Tetragonal VRuN2 from first principles

VRuN2 was modelled from TiMoN2 (P4/mmm; itself made from TiN by substitution) by replacing Ti by V, then replacing Mo by Ru.

How was it computed?
The geometry is from PBE (our DFT code, 420 eV cutoff) under symmetry constraints. Single-point runs followed with LDA (VASP). Values from the machine-learned potential PET-OMat-S follow a separate relaxation.

Computing times, on virtual CPUs of a shared Intel Xeon (Granite Rapids) server
Method | k-points | One run
PBE (our DFT code) | 13×13×9 | 2.4 min on 1 CPU
LDA (VASP) | 13×13×9 | not given
PET-OMat-S | n/a | under 1 s on 1 CPU
One run is the wall time to compute the 4-atom cell from scratch, at fixed geometry with those k-points, plus any analysis of its bands, orbitals and charges, which differs between methods.

A machine-learned potential finds that this structure, once disturbed, distorts and gains at least 130 meV per atom. The density of states is a broadened average over interpolated bands, and can be 20% or more from the value at the Fermi level itself. The Fermi velocity is from interpolated bands, which at times puts it 10 to 20% too low. Bulk VRuN2 was computed with parallel spins. At its relaxed geometry under PBE, one antiparallel start ends within 15 meV per magnetic atom, so the true order is left open.

What does the calculation predict?
Property | Method and value
Formation energy (eV/atom) | PBE gives −0.018, PET-OMat-S gives −0.120
Spin moment per atom (μB) | PBE gives 0.08, LDA gives 0.08
Volume per atom (Å³) | PBE gives 9.44, PET-OMat-S gives 9.42
Bulk modulus (GPa) | PET-OMat-S gives 296
Density of states at E_F (states/eV per atom) | PBE gives 0.89, LDA gives 0.98
Mean Fermi velocity (10⁵ m/s) | PBE gives 2.7, LDA gives 2.5

It has no band gap in PBE, and the states at the Fermi level are mainly V d and Ru d.

What is known of its stability?
At 0 K, PET-OMat-S finds it unstable, with imaginary vibration at the zone centre (down to 220i cm⁻¹).

Where are the atoms?
Tetragonal, P4/mmm (No. 123), with a = 2.994 Å, c = 4.214 Å
N 1b (0, 0, 1/2), 1c (1/2, 1/2, 0)
V 1d (1/2, 1/2, 1/2)
Ru 1a (0, 0, 0)